Relaxed structures: Mn2RuSn

Biaxial strain was applied to Mn2RuSn in the (111) plane. Positive strain is tensile. The atoms and the rest of the lattice relaxed, so that the only stress is the imposed one.

Mn2RuSn (F-43m), spin-polarized, relaxed in BEEF-vdW (VASP):
{"group": "F-43m", "cell": {"a": 6.319}, "sites": [["Mn", "4a", 0, 0, 0], ["Mn", "4d", 0.25, 0.25, 0.75], ["Ru", "4b", 0, 0, 0.5], ["Sn", "4c", 0.25, 0.25, 0.25]]}

Mn2RuSn (F-43m), spin-polarized, relaxed in r2SCAN+rVV10 (our DFT code):
{"group": "F-43m", "cell": {"a": 6.289}, "sites": [["Mn", "4a", 0, 0, 0], ["Mn", "4c", 0.25, 0.25, 0.25], ["Ru", "4b", 0, 0, 0.5], ["Sn", "4d", 0.25, 0.25, 0.75]]}

Mn2RuSn (F-43m), spin-polarized, relaxed in HISS (our DFT code):
{"group": "F-43m", "cell": {"a": 6.357}, "sites": [["Mn", "4a", 0, 0, 0], ["Mn", "4c", 0.25, 0.25, 0.25], ["Ru", "4b", 0, 0, 0.5], ["Sn", "4d", 0.25, 0.25, 0.75]]}

Mn2RuSn (F-43m), -0.5% biaxial strain in the (111) plane, spin-polarized, relaxed in r2SCAN (our DFT code):
{"group": "R3m", "cell": {"a": 4.44, "c": 10.961}, "sites": [["Mn", "3a", 0, 0, 0.0003], ["Mn", "3a", 0, 0, 0.7502], ["Ru", "3a", 0, 0, 0.4995], ["Sn", "3a", 0, 0, 0.2499]]}

Mn2RuSn (F-43m), -0.5% biaxial strain in the (111) plane, spin-polarized, relaxed in PBEsol (our DFT code) (doubtful):
{"group": "R3m", "cell": {"a": 4.272, "c": 10.547}, "sites": [["Mn", "3a", 0, 0, 0.0005], ["Mn", "3a", 0, 0, 0.7495], ["Ru", "3a", 0, 0, 0.4997], ["Sn", "3a", 0, 0, 0.2503]]}

Mn2RuSn (F-43m), -0.5% biaxial strain in the (111) plane, spin-polarized, relaxed in BEEF-vdW (VASP):
{"group": "R3m", "cell": {"a": 4.445, "c": 10.976}, "sites": [["Mn", "3a", 0, 0, 0.0003], ["Mn", "3a", 0, 0, 0.7502], ["Ru", "3a", 0, 0, 0.4995], ["Sn", "3a", 0, 0, 0.25]]}

Mn2RuSn (F-43m), -0.5% biaxial strain in the (111) plane, spin-polarized, relaxed in r2SCAN+rVV10 (our DFT code):
{"group": "R3m", "cell": {"a": 4.424, "c": 10.922}, "sites": [["Mn", "3a", 0, 0, 0.0003], ["Mn", "3a", 0, 0, 0.7502], ["Ru", "3a", 0, 0, 0.4995], ["Sn", "3a", 0, 0, 0.2499]]}

Mn2RuSn (F-43m), -0.5% biaxial strain in the (111) plane, spin-polarized, relaxed in HISS (our DFT code):
{"group": "R3m", "cell": {"a": 4.471, "c": 11.033}, "sites": [["Mn", "3a", 0, 0, 0.0002], ["Mn", "3a", 0, 0, 0.7503], ["Ru", "3a", 0, 0, 0.4996], ["Sn", "3a", 0, 0, 0.2499]]}

Mn2RuSn (F-43m), -1% biaxial strain in the (111) plane, spin-polarized, relaxed in r2SCAN (our DFT code):
{"group": "R3m", "cell": {"a": 4.418, "c": 10.996}, "sites": [["Mn", "3a", 0, 0, 0.2495], ["Mn", "3a", 0, 0, 0.9994], ["Ru", "3a", 0, 0, 0.501], ["Sn", "3a", 0, 0, 0.7502]]}

Mn2RuSn (F-43m), -1% biaxial strain in the (111) plane, spin-polarized, relaxed in PBEsol (our DFT code) (doubtful):
{"group": "R3m", "cell": {"a": 4.25, "c": 10.58}, "sites": [["Mn", "3a", 0, 0, 0.2509], ["Mn", "3a", 0, 0, 0.9989], ["Ru", "3a", 0, 0, 0.5007], ["Sn", "3a", 0, 0, 0.7495]]}

Mn2RuSn (F-43m), -1% biaxial strain in the (111) plane, spin-polarized, relaxed in BEEF-vdW (VASP):
{"group": "R3m", "cell": {"a": 4.423, "c": 11.011}, "sites": [["Mn", "3a", 0, 0, 0.2496], ["Mn", "3a", 0, 0, 0.9993], ["Ru", "3a", 0, 0, 0.5012], ["Sn", "3a", 0, 0, 0.7499]]}

Mn2RuSn (F-43m), -1% biaxial strain in the (111) plane, spin-polarized, relaxed in r2SCAN+rVV10 (our DFT code):
{"group": "R3m", "cell": {"a": 4.402, "c": 10.956}, "sites": [["Mn", "3a", 0, 0, 0.2495], ["Mn", "3a", 0, 0, 0.9993], ["Ru", "3a", 0, 0, 0.501], ["Sn", "3a", 0, 0, 0.7501]]}

Mn2RuSn (F-43m), -1% biaxial strain in the (111) plane, spin-polarized, relaxed in HISS (our DFT code):
{"group": "R3m", "cell": {"a": 4.449, "c": 11.06}, "sites": [["Mn", "3a", 0, 0, 0.0005], ["Mn", "3a", 0, 0, 0.7505], ["Ru", "3a", 0, 0, 0.4993], ["Sn", "3a", 0, 0, 0.2497]]}

Mn2RuSn (F-43m), -1.5% biaxial strain in the (111) plane, spin-polarized, relaxed in r2SCAN (our DFT code):
{"group": "R3m", "cell": {"a": 4.395, "c": 11.033}, "sites": [["Mn", "3a", 0, 0, 0.001], ["Mn", "3a", 0, 0, 0.7508], ["Ru", "3a", 0, 0, 0.4985], ["Sn", "3a", 0, 0, 0.2498]]}

Mn2RuSn (F-43m), -1.5% biaxial strain in the (111) plane, spin-polarized, relaxed in PBEsol (our DFT code) (doubtful):
{"group": "R3m", "cell": {"a": 4.229, "c": 10.615}, "sites": [["Mn", "3a", 0, 0, 0.0016], ["Mn", "3a", 0, 0, 0.7485], ["Ru", "3a", 0, 0, 0.499], ["Sn", "3a", 0, 0, 0.2508]]}

Mn2RuSn (F-43m), -1.5% biaxial strain in the (111) plane, spin-polarized, relaxed in BEEF-vdW (VASP):
{"group": "R3m", "cell": {"a": 4.401, "c": 11.048}, "sites": [["Mn", "3a", 0, 0, 0.2493], ["Mn", "3a", 0, 0, 0.9989], ["Ru", "3a", 0, 0, 0.5018], ["Sn", "3a", 0, 0, 0.7499]]}

Mn2RuSn (F-43m), -1.5% biaxial strain in the (111) plane, spin-polarized, relaxed in r2SCAN+rVV10 (our DFT code):
{"group": "R3m", "cell": {"a": 4.379, "c": 10.992}, "sites": [["Mn", "3a", 0, 0, 0.001], ["Mn", "3a", 0, 0, 0.7507], ["Ru", "3a", 0, 0, 0.4985], ["Sn", "3a", 0, 0, 0.2498]]}

Mn2RuSn (F-43m), -1.5% biaxial strain in the (111) plane, spin-polarized, relaxed in HISS (our DFT code):
{"group": "R3m", "cell": {"a": 4.427, "c": 11.09}, "sites": [["Mn", "3a", 0, 0, 0.0007], ["Mn", "3a", 0, 0, 0.7508], ["Ru", "3a", 0, 0, 0.4989], ["Sn", "3a", 0, 0, 0.2496]]}

Mn2RuSn (F-43m), -1.5% biaxial strain in the (111) plane, spin-polarized, relaxed in HSE06 (our DFT code):
{"group": "R3m", "cell": {"a": 4.425, "c": 11.092}, "sites": [["Mn", "3a", 0, 0, 0.0008], ["Mn", "3a", 0, 0, 0.7508], ["Ru", "3a", 0, 0, 0.4987], ["Sn", "3a", 0, 0, 0.2497]]}

Mn2RuSn (F-43m), -1.5% biaxial strain in the (111) plane, other dimensions held, spin-polarized, relaxed in r2SCAN (our DFT code):
{"group": "R3m", "cell": {"a": 4.395, "c": 10.93}, "sites": [["Mn", "3a", 0, 0, 0.0006], ["Mn", "3a", 0, 0, 0.7504], ["Ru", "3a", 0, 0, 0.4991], ["Sn", "3a", 0, 0, 0.2499]]}

Mn2RuSn (F-43m), -1.5% biaxial strain in the (111) plane, other dimensions held, spin-polarized, relaxed in PBEsol (our DFT code) (doubtful):
{"group": "R3m", "cell": {"a": 4.229, "c": 10.516}, "sites": [["Mn", "3a", 0, 0, 0.001], ["Mn", "3a", 0, 0, 0.7491], ["Ru", "3a", 0, 0, 0.4994], ["Sn", "3a", 0, 0, 0.2505]]}

Mn2RuSn (F-43m), -1.5% biaxial strain in the (111) plane, other dimensions held, spin-polarized, relaxed in BEEF-vdW (VASP):
{"group": "R3m", "cell": {"a": 4.401, "c": 10.944}, "sites": [["Mn", "3a", 0, 0, 0.2496], ["Mn", "3a", 0, 0, 0.9994], ["Ru", "3a", 0, 0, 0.5011], ["Sn", "3a", 0, 0, 0.7499]]}

Mn2RuSn (F-43m), -1.5% biaxial strain in the (111) plane, other dimensions held, spin-polarized, relaxed in r2SCAN+rVV10 (our DFT code):
{"group": "R3m", "cell": {"a": 4.379, "c": 10.891}, "sites": [["Mn", "3a", 0, 0, 0.0006], ["Mn", "3a", 0, 0, 0.7504], ["Ru", "3a", 0, 0, 0.4991], ["Sn", "3a", 0, 0, 0.2499]]}

Mn2RuSn (F-43m), -1.5% biaxial strain in the (111) plane, other dimensions held, spin-polarized, relaxed in HISS (our DFT code):
{"group": "R3m", "cell": {"a": 4.427, "c": 11.008}, "sites": [["Mn", "3a", 0, 0, 0.0005], ["Mn", "3a", 0, 0, 0.7505], ["Ru", "3a", 0, 0, 0.4993], ["Sn", "3a", 0, 0, 0.2497]]}
